Relaxed structures from a DFT study of N on O's site in LiTaO3 (R3c)

They can include metastable forms and reference structures, such as a clean host or a free molecule. Learned potentials proposed many of the starting structures, and made any amorphous part.

A periodic cell (Li38NO113Ta38, charge +3, atomic moments summing to 1.5 μB), relaxed in r2SCAN:
190
Lattice="7.706 10.3812 4.6005 12.8434 -1.483 -4.6005 -5.1374 11.8642 -4.6005" pbc="T T T"
O 8.465 8.845 -7.568
O 6.174 10.569 -7.469
O 8.594 11.64 -7.439
Li 5.133 8.898 -7.083
Li 7.73 13.413 -7.017
Li 10.396 8.853 -6.859
Ta 7.798 10.091 -6.379
Ta 10.267 5.955 -6.151
Ta 2.534 10.345 -6.216
Ta 10.246 14.812 -6.182
O 6.683 8.887 -5.373
O 4.385 7.353 -5.251
O 4.081 13.52 -5.265
O 12.196 3.025 -5.216
O 9.268 4.622 -5.213
O 6.773 5.714 -5.228
O 11.919 5.742 -5.204
O 9.621 7.483 -5.223
O 1.547 9.038 -5.231
O 11.83 9.061 -5.231
O 4.216 10.114 -5.249
O -0.932 10.178 -5.21
O 9.301 10.181 -5.206
O 1.948 11.877 -5.199
O 12.175 11.898 -5.218
O 9.179 13.458 -5.239
O 6.765 14.472 -5.21
O 11.89 14.589 -5.22
O 9.595 16.329 -5.205
O 11.819 17.946 -5.239
Li 4.728 11.861 -4.685
Li 10.273 2.978 -4.579
Li 2.451 7.377 -4.592
Li 12.863 7.426 -4.562
Li 10.218 11.847 -4.575
Li -0.02 11.866 -4.572
Li 12.773 16.282 -4.641
Li 7.669 16.359 -4.595
Li 7.733 7.365 -4.538
N 6.716 11.235 -4.398
Ta 5.051 8.662 -4.112
Ta 15.37 17.644 -3.989
Ta 10.266 0.01 -3.887
Ta 7.692 4.441 -3.872
Ta 12.847 4.475 -3.885
Ta 0.003 8.927 -3.859
Ta 10.28 8.911 -3.861
Ta -2.596 13.322 -3.86
Ta 12.813 13.282 -3.916
Ta 2.526 13.355 -3.909
Ta 10.258 17.771 -3.886
Ta 7.771 13.48 -3.772
O 6.198 10.591 -3.419
O 6.153 7.622 -2.957
O 3.669 12.012 -2.995
O 11.291 16.447 -2.952
O 8.641 -0.221 -2.902
O 5.775 1.521 -2.895
O 10.938 1.516 -2.914
O 3.568 3.125 -2.907
O 8.723 3.123 -2.93
O 13.856 3.137 -2.938
O 6.057 4.231 -2.905
O 11.217 4.234 -2.896
O 3.229 5.992 -2.929
O 8.332 5.986 -2.928
O 13.495 5.994 -2.925
O 1.036 7.601 -2.935
O 11.283 7.587 -2.922
O -1.635 8.693 -2.905
O 3.57 8.728 -2.921
O 8.637 8.698 -2.91
O 13.79 8.694 -2.932
O 0.666 10.449 -2.916
O 10.917 10.448 -2.923
O 16.072 10.437 -2.925
O -1.565 12.016 -2.917
O 13.853 12.014 -2.927
O 8.724 12.06 -2.908
O 0.923 13.142 -2.912
O 11.202 13.156 -2.907
O 16.348 13.157 -2.892
O 3.246 14.847 -2.915
O 13.523 14.842 -2.95
O -1.964 14.852 -2.899
O 8.43 14.928 -2.879
O 16.427 16.447 -2.944
O 1.017 16.456 -2.94
O 6.184 16.476 -2.943
O 3.5 17.56 -2.927
O 8.632 17.6 -2.887
O 13.766 17.567 -2.943
O 10.915 19.308 -2.934
O 6.096 13.225 -2.848
Li 7.715 1.48 -2.277
Li 10.276 5.938 -2.272
Li 15.413 5.934 -2.28
Li 2.634 10.391 -2.298
Li 12.85 10.369 -2.263
Li -0.03 14.836 -2.288
Li 5.164 14.918 -2.28
Li 7.69 19.291 -2.27
Li 5.147 5.921 -2.234
Li 0.03 5.959 -2.247
Li 10.31 14.848 -2.201
Li 15.454 14.798 -2.245
Li 7.883 10.375 -2.134
Ta 12.884 16.175 -1.675
Ta -0.009 2.981 -1.576
Ta 5.104 2.958 -1.57
Ta 10.263 2.965 -1.598
Ta 2.589 7.424 -1.581
Ta 7.703 7.421 -1.58
Ta 12.85 7.426 -1.58
Ta 17.973 7.397 -1.588
Ta 0.014 11.849 -1.576
Ta 10.296 11.885 -1.559
Ta 15.411 11.854 -1.571
Ta 2.584 16.235 -1.623
Ta 5.133 20.761 -1.58
Ta 5.089 12.028 -1.531
Ta 7.681 16.374 -1.531
O 7.056 8.972 -0.653
O 4.167 10.571 -0.691
O 6.762 11.646 -0.68
O 4.112 19.412 -0.662
O 1.902 0.034 -0.606
O 4.106 1.646 -0.595
O 1.617 2.736 -0.594
O 6.769 2.751 -0.594
O 4.484 4.492 -0.609
O 9.658 4.482 -0.614
O 1.57 6.116 -0.629
O 6.683 6.106 -0.635
O 11.835 6.108 -0.631
O 4.222 7.205 -0.61
O 9.343 7.202 -0.614
O 14.49 7.191 -0.62
O 17.358 8.921 -0.588
O 1.951 8.967 -0.639
O 12.206 8.961 -0.628
O 14.414 10.541 -0.608
O 19.533 10.541 -0.632
O 9.268 10.557 -0.633
O 17.06 11.649 -0.602
O 1.656 11.681 -0.617
O 11.937 11.67 -0.604
O 4.419 13.426 -0.568
O 9.634 13.406 -0.607
O 14.772 13.392 -0.617
O 1.554 14.968 -0.639
O 6.681 15.005 -0.626
O 11.838 14.965 -0.642
O 4.213 16.109 -0.613
O 9.334 16.108 -0.596
O 1.884 17.794 -0.646
O 7.029 17.87 -0.592
O 1.64 20.538 -0.605
Li 2.552 4.443 0.034
Li 7.704 4.473 0
Li 5.14 8.913 -0.002
Li 10.272 8.908 0.026
Li 15.413 8.877 0.006
Li 7.704 13.355 0.037
Li 5.133 17.82 0.048
Li 12.855 13.342 0.06
Li 2.528 13.36 0.107
Ta 5.131 5.925 0.73
Ta 10.28 5.942 0.716
Ta 2.583 10.389 0.706
Ta 7.694 10.391 0.722
Ta 12.835 10.388 0.726
Ta 10.273 14.838 0.736
Ta 5.153 14.896 0.775
O 3.493 5.7 1.711
O 5.791 7.448 1.69
O 10.916 7.467 1.68
O 13.846 9.048 1.679
O 3.593 9.069 1.66
O 8.705 9.073 1.668
O 6.061 10.176 1.687
O 11.192 10.171 1.687
O 8.33 11.929 1.661
O 6.138 13.522 1.669
O 8.637 14.635 1.701
O 5.818 16.39 1.706
Li 7.725 7.404 2.253
Li 5.148 11.868 2.333
Li 10.255 11.866 2.333
Li 7.669 10.382 4.427

A periodic cell (Li38NO113Ta38, atomic moments summing to 0.7 μB), relaxed in r2SCAN:
190
Lattice="7.706 10.3812 4.6005 12.8434 -1.483 -4.6005 -5.1374 11.8642 -4.6005" pbc="T T T"
Li 7.707 10.377 -9.188
O 8.379 8.939 -7.569
O 6.141 10.519 -7.545
O 8.62 11.659 -7.534
Li 5.122 8.887 -6.877
Li 10.284 8.892 -6.871
Li 7.743 13.36 -6.921
Ta 10.273 5.932 -6.18
Ta 7.711 10.328 -6.218
Ta 2.564 10.381 -6.181
Ta 10.278 14.836 -6.17
O 12.201 3.017 -5.219
O 9.271 4.611 -5.219
O 6.786 5.724 -5.22
O 11.921 5.728 -5.22
O 4.497 7.468 -5.223
O 9.627 7.465 -5.224
O 6.712 9.035 -5.219
O 1.566 9.061 -5.22
O 11.838 9.058 -5.221
O -0.923 10.179 -5.221
O 4.209 10.165 -5.222
O 9.346 10.163 -5.227
O 1.924 11.916 -5.223
N 7.02 11.907 -5.204
O 12.195 11.916 -5.221
O 4.128 13.507 -5.219
O 9.29 13.542 -5.193
O 6.786 14.615 -5.223
O 11.935 14.633 -5.222
O 9.633 16.381 -5.226
O 11.841 17.962 -5.219
Li 10.277 2.966 -4.566
Li 2.572 7.42 -4.564
Li 7.708 7.405 -4.557
Li 12.843 7.417 -4.567
Li -0.002 11.866 -4.565
Li 10.253 11.869 -4.584
Li 7.71 16.317 -4.564
Li 12.841 16.319 -4.563
Li 5.076 11.846 -4.544
Ta 10.273 -0.006 -3.882
Ta 7.704 4.449 -3.879
Ta 12.842 4.454 -3.88
Ta -0.004 8.897 -3.881
Ta 5.137 8.901 -3.88
Ta 10.269 8.896 -3.88
Ta -2.571 13.349 -3.879
Ta 2.557 13.349 -3.879
Ta 12.837 13.349 -3.88
Ta 7.682 13.362 -3.86
Ta 10.267 17.803 -3.879
Ta 15.41 17.779 -3.897
O 8.629 -0.204 -2.919
O 5.776 1.537 -2.925
O 10.932 1.519 -2.911
O 3.568 3.128 -2.921
O 8.711 3.119 -2.922
O 13.853 3.135 -2.921
O 6.058 4.244 -2.922
O 11.197 4.234 -2.92
O 3.213 5.984 -2.922
O 8.349 5.98 -2.92
O 13.485 5.988 -2.924
O 1.004 7.579 -2.919
O 6.137 7.58 -2.914
O 11.274 7.576 -2.92
O -1.65 8.689 -2.923
O 3.494 8.696 -2.921
O 8.623 8.692 -2.921
O 13.761 8.696 -2.924
O 0.642 10.434 -2.923
O 5.777 10.447 -2.931
O 10.91 10.435 -2.927
O 16.053 10.434 -2.918
O -1.569 12.026 -2.919
O 3.567 12.031 -2.918
O 8.684 12.019 -2.925
O 13.842 12.029 -2.917
O 0.913 13.146 -2.921
O 11.188 13.143 -2.923
O 16.33 13.145 -2.914
O 6.056 13.184 -2.861
O -1.93 14.881 -2.918
O 3.212 14.881 -2.924
O 8.364 14.924 -2.924
O 13.483 14.881 -2.921
O 1.001 16.472 -2.923
O 6.137 16.477 -2.917
O 11.277 16.483 -2.918
O 16.413 16.468 -2.925
O 3.488 17.587 -2.925
O 8.626 17.612 -2.916
O 13.768 17.591 -2.924
O 10.916 19.339 -2.926
Li 7.699 1.481 -2.266
Li -0.001 5.934 -2.266
Li 5.136 5.933 -2.265
Li 10.275 5.927 -2.265
Li 15.41 5.936 -2.266
Li 2.567 10.384 -2.265
Li 7.693 10.375 -2.267
Li 12.837 10.384 -2.268
Li -0.006 14.833 -2.265
Li 10.274 14.839 -2.267
Li 15.407 14.829 -2.263
Li 7.701 19.288 -2.263
Li 5.127 14.848 -2.246
Ta 0 2.968 -1.578
Ta 5.133 2.969 -1.58
Ta 10.266 2.96 -1.582
Ta 2.569 7.417 -1.578
Ta 7.704 7.416 -1.576
Ta 12.842 7.419 -1.58
Ta 17.979 7.413 -1.582
Ta -0.003 11.863 -1.578
Ta 5.135 11.877 -1.572
Ta 10.269 11.864 -1.583
Ta 15.412 11.865 -1.578
Ta 2.565 16.307 -1.584
Ta 7.711 16.313 -1.579
Ta 12.844 16.315 -1.579
Ta 5.135 20.762 -1.579
O 1.927 0.052 -0.626
O 4.134 1.646 -0.62
O 1.647 2.763 -0.619
O 6.782 2.763 -0.622
O 4.49 4.502 -0.623
O 9.638 4.494 -0.62
O 1.565 6.095 -0.622
O 6.704 6.091 -0.621
O 11.842 6.092 -0.621
O 4.218 7.212 -0.623
O 9.353 7.208 -0.622
O 14.49 7.218 -0.623
O 1.925 8.952 -0.623
O 7.061 8.95 -0.621
O 12.196 8.953 -0.624
O 17.336 8.95 -0.623
O 4.133 10.547 -0.618
O 9.268 10.544 -0.622
O 14.405 10.545 -0.62
O 19.546 10.543 -0.621
O 1.645 11.662 -0.621
O 6.779 11.658 -0.612
O 11.914 11.66 -0.624
O 17.059 11.658 -0.614
O 4.484 13.4 -0.604
O 9.626 13.401 -0.627
O 14.767 13.398 -0.619
O 1.565 14.988 -0.621
O 6.702 15.001 -0.611
O 11.839 14.992 -0.623
O 4.213 16.108 -0.621
O 9.357 16.115 -0.613
O 1.918 17.846 -0.631
O 7.064 17.856 -0.624
O 4.136 19.427 -0.635
O 1.647 20.55 -0.629
Li 7.708 4.449 0.033
Li 2.568 4.453 0.039
Li 5.136 8.902 0.034
Li 10.271 8.9 0.032
Li 15.411 8.903 0.035
Li 2.563 13.349 0.042
Li 12.84 13.348 0.033
Li 7.703 13.351 0.035
Li 5.142 17.793 0.032
Ta 5.134 5.934 0.721
Ta 10.274 5.935 0.723
Ta 2.567 10.384 0.72
Ta 7.703 10.383 0.724
Ta 12.837 10.384 0.72
Ta 5.134 14.833 0.726
Ta 10.271 14.835 0.722
O 3.495 5.736 1.678
O 5.782 7.469 1.674
O 10.919 7.471 1.673
O 3.568 9.061 1.68
O 8.707 9.06 1.68
O 13.842 9.065 1.681
O 6.056 10.178 1.679
O 11.191 10.177 1.677
O 8.349 11.917 1.679
O 6.138 13.51 1.684
O 8.624 14.626 1.679
O 5.781 16.366 1.683
Li 7.705 7.413 2.325
Li 5.135 11.865 2.336
Li 10.272 11.865 2.336

A periodic cell (Li38NO113Ta38, charge +2, atomic moments summing to 0.7 μB), relaxed in r2SCAN:
190
Lattice="7.706 10.3812 4.6005 12.8434 -1.483 -4.6005 -5.1374 11.8642 -4.6005" pbc="T T T"
O 8.399 8.908 -7.567
O 6.137 10.345 -7.643
O 8.651 11.604 -7.582
Li 8.055 13.344 -7.036
Li 10.335 8.873 -6.888
Li 5.102 8.834 -6.846
O 6.125 12.831 -6.787
Ta 7.752 10.247 -6.332
Ta 10.27 5.954 -6.189
Ta 2.565 10.388 -6.177
Ta 10.303 14.854 -6.177
N 6.756 12.149 -5.771
O 9.199 13.501 -5.301
O 12.189 3.008 -5.233
O 9.264 4.623 -5.23
O 6.793 5.702 -5.192
O 11.894 5.724 -5.197
O 4.521 7.473 -5.232
O 9.608 7.487 -5.247
O 1.565 9.061 -5.223
O 6.704 9.119 -5.218
O 11.812 9.065 -5.231
O -0.915 10.18 -5.213
O 4.203 10.175 -5.215
O 9.294 10.223 -5.216
O 1.919 11.921 -5.22
O 12.197 11.911 -5.202
O 4.104 13.534 -5.192
O 11.919 14.61 -5.21
O 9.63 16.353 -5.21
O 11.84 17.94 -5.225
O 6.755 14.775 -5.121
Li 10.261 3.042 -4.71
Li 2.58 7.412 -4.573
Li 12.833 7.422 -4.566
Li 0.008 11.851 -4.56
Li 10.236 11.891 -4.59
Li 7.711 16.401 -4.552
Li 7.696 7.409 -4.546
Li 4.97 11.871 -4.456
Li 12.82 16.283 -4.537
Ta 10.241 -0.241 -3.981
Ta 7.741 4.426 -3.865
Ta 12.853 4.441 -3.902
Ta 0.016 8.914 -3.868
Ta 5.133 8.903 -3.875
Ta 10.258 8.907 -3.885
Ta -2.515 13.335 -3.902
Ta 2.536 13.349 -3.873
Ta 12.855 13.325 -3.852
Ta 7.694 13.449 -3.898
Ta 15.389 17.719 -3.937
Ta 10.28 17.79 -3.867
O 13.901 3.144 -2.966
O 8.67 12.043 -3.006
O 6.053 13.119 -2.966
O 8.672 -0.189 -2.894
O 5.785 1.539 -2.936
O 3.573 3.125 -2.93
O 8.793 3.07 -2.938
O 11.21 4.066 -2.936
O 6.086 4.23 -2.911
O 3.21 5.98 -2.926
O 8.374 5.952 -2.898
O 13.445 5.966 -2.917
O 1.004 7.578 -2.92
O 6.15 7.577 -2.936
O 11.261 7.588 -2.929
O -1.64 8.688 -2.919
O 3.491 8.691 -2.917
O 8.614 8.682 -2.925
O 13.76 8.68 -2.919
O 0.658 10.436 -2.907
O 5.779 10.447 -2.938
O 10.896 10.438 -2.936
O 16.074 10.412 -2.893
O -1.548 12.008 -2.926
O 3.562 12.031 -2.927
O 13.865 12.028 -2.889
O 16.357 13.118 -2.893
O 0.901 13.153 -2.904
O 11.183 13.152 -2.926
O -1.929 14.863 -2.914
O 3.21 14.882 -2.91
O 8.364 14.889 -2.912
O 13.492 14.873 -2.91
O 1.004 16.463 -2.931
O 6.136 16.496 -2.905
O 11.289 16.48 -2.912
O 16.418 16.457 -2.943
O 3.49 17.596 -2.905
O 8.624 17.588 -2.921
O 13.784 17.577 -2.913
O 10.908 19.339 -2.932
Li 7.73 1.475 -2.272
Li 0.003 5.936 -2.285
Li 5.143 5.935 -2.301
Li 10.293 5.941 -2.273
Li 15.378 5.935 -2.266
Li 2.574 10.386 -2.255
Li 7.698 10.395 -2.29
Li 12.836 10.386 -2.268
Li 5.145 14.829 -2.263
Li 15.422 14.807 -2.25
Li 7.729 19.297 -2.257
Li -0.009 14.828 -2.238
Li 10.288 14.842 -2.247
Ta 18.012 7.298 -1.659
Ta 0.019 2.971 -1.589
Ta 5.149 2.952 -1.608
Ta 2.568 7.418 -1.583
Ta 7.707 7.416 -1.577
Ta 12.826 7.417 -1.581
Ta 0.001 11.87 -1.561
Ta 5.136 11.871 -1.572
Ta 10.252 11.877 -1.608
Ta 2.579 16.277 -1.585
Ta 7.697 16.342 -1.556
Ta 12.866 16.299 -1.564
Ta 5.147 20.765 -1.572
Ta 10.249 3.033 -1.479
Ta 15.455 11.843 -1.543
O 1.653 20.537 -0.651
O 1.933 0.051 -0.643
O 4.147 1.625 -0.638
O 1.648 2.758 -0.618
O 6.772 2.768 -0.611
O 4.476 4.485 -0.628
O 9.58 4.516 -0.594
O 1.548 6.089 -0.636
O 6.692 6.084 -0.634
O 11.796 6.091 -0.643
O 4.21 7.198 -0.621
O 9.339 7.221 -0.596
O 14.47 7.18 -0.629
O 1.926 8.944 -0.614
O 7.046 8.938 -0.616
O 17.29 8.892 -0.627
O 12.193 8.95 -0.626
O 4.127 10.548 -0.625
O 14.414 10.533 -0.618
O 9.239 10.557 -0.649
O 1.645 11.66 -0.598
O 6.775 11.663 -0.617
O 11.894 11.652 -0.639
O 4.497 13.408 -0.631
O 9.617 13.403 -0.635
O 14.799 13.375 -0.599
O 1.562 14.987 -0.608
O 6.702 14.994 -0.624
O 11.841 14.989 -0.618
O 4.209 16.109 -0.606
O 9.351 16.113 -0.618
O 1.897 17.831 -0.632
O 7.059 17.858 -0.608
O 4.135 19.428 -0.642
O 19.537 10.585 -0.544
O 17.098 11.651 -0.531
Li 2.545 4.446 0.028
Li 15.32 8.85 0.027
Li 5.121 8.895 -0.016
Li 10.264 8.928 0.02
Li 7.702 13.347 0.024
Li 12.848 13.339 0.01
Li 5.147 17.797 0.035
Li 7.674 4.461 0.063
Li 2.578 13.347 0.058
Ta 5.125 5.873 0.675
Ta 2.565 10.377 0.729
Ta 7.702 10.37 0.715
Ta 12.83 10.387 0.709
Ta 5.148 14.832 0.729
Ta 10.276 14.831 0.716
Ta 10.279 5.975 0.758
O 3.498 5.726 1.692
O 5.798 7.435 1.658
O 10.956 7.479 1.686
O 3.575 9.04 1.67
O 8.722 9.058 1.664
O 13.858 9.076 1.669
O 6.056 10.169 1.692
O 11.196 10.174 1.672
O 8.333 11.896 1.699
O 6.145 13.497 1.679
O 8.627 14.617 1.683
O 5.785 16.361 1.688
Li 7.738 7.41 2.299
Li 5.157 11.859 2.251
Li 10.272 11.854 2.31
Li 7.738 10.373 4.535

A periodic cell (Li38NO113Ta38, charge +5), relaxed in r2SCAN:
190
Lattice="7.706 10.3812 4.6005 12.8434 -1.483 -4.6005 -5.1374 11.8642 -4.6005" pbc="T T T"
O 8.492 8.818 -7.561
O 8.638 11.626 -7.559
O 6.165 10.538 -7.544
Li 10.442 8.834 -6.885
Li 5.143 8.906 -6.839
Ta 7.844 10.145 -6.483
N 6.658 12.943 -6.254
Ta 10.246 5.96 -6.201
Ta 2.588 10.377 -6.192
Ta 10.225 14.806 -6.181
O 6.69 13.939 -5.467
O 4.51 7.505 -5.258
O 9.618 7.491 -5.255
O 6.713 9.169 -5.267
O 1.938 11.929 -5.251
O 4.139 13.538 -5.257
O 11.825 17.909 -5.263
Li 10.252 2.986 -5.168
O 9.242 4.619 -5.235
O 11.86 5.672 -5.179
O 6.776 5.802 -5.241
O 1.573 9.065 -5.232
O 11.821 9.075 -5.246
O -0.914 10.182 -5.206
O 4.22 10.2 -5.227
O 9.292 10.24 -5.219
O 12.211 11.909 -5.222
O 9.198 13.459 -5.165
O 11.872 14.579 -5.221
O 9.586 16.317 -5.203
O 12.194 2.925 -5.147
Li 10.314 11.84 -4.658
Li 2.594 7.435 -4.553
Li 12.814 7.418 -4.595
Li 7.703 7.514 -4.569
Li 0.025 11.85 -4.583
Li 12.774 16.237 -4.617
Li 7.775 16.641 -4.459
Li 4.9 11.868 -4.416
Ta 10.178 -0.252 -4.112
Ta 7.611 4.563 -4.012
Ta 15.363 17.646 -4.014
Ta 12.838 4.447 -3.898
Ta 0.035 8.925 -3.874
Ta 5.155 8.916 -3.896
Ta 10.259 8.942 -3.896
Ta -2.485 13.31 -3.91
Ta 12.832 13.341 -3.876
Ta 2.534 13.351 -3.908
Ta 10.29 17.818 -3.912
Ta 7.924 13.388 -3.661
Li 13.104 1.444 -3.632
O 6.131 13.124 -3.059
O 8.57 3.074 -2.98
O 6.03 4.251 -2.964
O 6.166 7.592 -2.956
O 11.283 7.605 -2.959
O 5.796 10.47 -2.968
O 3.588 12.057 -2.956
O 6.212 16.435 -3.031
O 16.416 16.435 -2.966
O 1.014 16.458 -2.951
O 8.676 -0.197 -2.925
O 5.776 1.525 -2.921
O 3.56 3.122 -2.929
O 13.832 3.09 -2.939
O 8.37 5.944 -2.917
O 3.218 5.979 -2.914
O 13.451 5.954 -2.916
O 1.017 7.58 -2.928
O -1.617 8.659 -2.915
O 3.521 8.689 -2.917
O 8.631 8.665 -2.937
O 13.777 8.68 -2.923
O 0.675 10.439 -2.92
O 10.924 10.438 -2.918
O 16.061 10.418 -2.919
O 8.691 11.932 -2.863
O -1.54 11.992 -2.931
O 13.854 12.029 -2.91
O 11.183 13.126 -2.915
O 16.379 13.104 -2.921
O 0.917 13.152 -2.934
O -1.956 14.838 -2.894
O 3.231 14.879 -2.938
O 13.48 14.89 -2.939
O 11.282 16.474 -2.942
O 3.515 17.589 -2.894
O 8.639 17.599 -2.927
O 13.779 17.616 -2.937
O 10.935 19.329 -2.943
O 11.209 4.124 -2.788
O 8.483 14.905 -2.846
O 11.053 1.347 -2.653
Li 15.413 14.778 -2.378
Li 7.642 1.384 -2.321
Li 15.377 5.917 -2.3
Li 0.011 5.974 -2.297
Li 5.132 5.968 -2.295
Li 10.311 6.027 -2.307
Li 7.692 10.313 -2.262
Li 2.598 10.391 -2.302
Li 12.864 10.373 -2.294
Li 5.187 14.812 -2.33
Li 7.748 19.307 -2.28
Li -0.031 14.829 -2.242
Li 10.374 14.84 -2.204
Ta 0.015 2.972 -1.706
Ta 9.894 3.161 -1.707
Ta 5.155 2.965 -1.631
Ta 2.564 7.423 -1.587
Ta 7.711 7.387 -1.585
Ta 12.814 7.432 -1.614
Ta 15.398 11.847 -1.59
Ta 0.03 11.869 -1.567
Ta 5.155 11.861 -1.587
Ta 2.585 16.235 -1.625
Ta 12.802 16.356 -1.643
Ta 5.155 20.753 -1.571
Ta 10.337 11.849 -1.535
Ta 7.712 16.391 -1.533
O 11.777 6.105 -0.671
O 17.248 8.829 -0.662
O 4.528 13.418 -0.685
O 14.773 13.414 -0.667
O 6.717 15.004 -0.665
O 4.123 19.415 -0.654
O 1.933 0.039 -0.643
O 4.13 1.648 -0.642
O 1.569 2.746 -0.558
O 6.78 2.785 -0.635
O 4.463 4.477 -0.629
O 9.488 4.546 -0.595
O 1.526 6.1 -0.617
O 6.671 6.091 -0.647
O 4.199 7.19 -0.608
O 9.343 7.211 -0.598
O 14.462 7.159 -0.641
O 7.066 8.947 -0.645
O 1.926 8.952 -0.628
O 12.204 8.954 -0.629
O 9.303 10.538 -0.593
O 14.42 10.531 -0.619
O 4.156 10.563 -0.636
O 19.538 10.587 -0.572
O 17.07 11.642 -0.572
O 1.667 11.659 -0.616
O 6.794 11.664 -0.627
O 11.965 11.668 -0.606
O 9.646 13.398 -0.63
O 1.566 14.98 -0.619
O 11.835 15.028 -0.636
O 4.217 16.124 -0.622
O 9.344 16.146 -0.591
O 1.871 17.795 -0.648
O 7.031 17.875 -0.618
O 1.641 20.541 -0.635
Li 5.129 8.881 -0.073
Li 2.541 4.441 -0.006
Li 15.285 8.841 -0.01
Li 10.283 8.907 0.024
Li 2.591 13.336 0.027
Li 7.709 13.353 -0.034
Li 12.854 13.351 -0.003
Li 5.141 17.818 0.041
Li 7.609 4.499 0.09
Ta 5.083 5.856 0.677
Ta 7.718 10.342 0.69
Ta 2.57 10.369 0.71
Ta 12.846 10.359 0.726
Ta 10.302 14.843 0.71
Ta 5.144 14.861 0.674
Ta 10.287 5.974 0.75
O 5.817 7.407 1.649
O 3.595 9.032 1.637
O 6.143 13.502 1.645
O 3.471 5.685 1.702
O 10.965 7.456 1.692
O 8.725 9.049 1.67
O 13.88 9.051 1.655
O 6.079 10.153 1.696
O 11.208 10.152 1.68
O 8.352 11.881 1.695
O 8.626 14.64 1.679
O 5.792 16.332 1.701
Li 5.144 11.855 2.061
Li 7.761 7.392 2.21
Li 10.292 11.828 2.287
Ta 5.176 8.743 2.896
Li 7.721 10.39 4.237
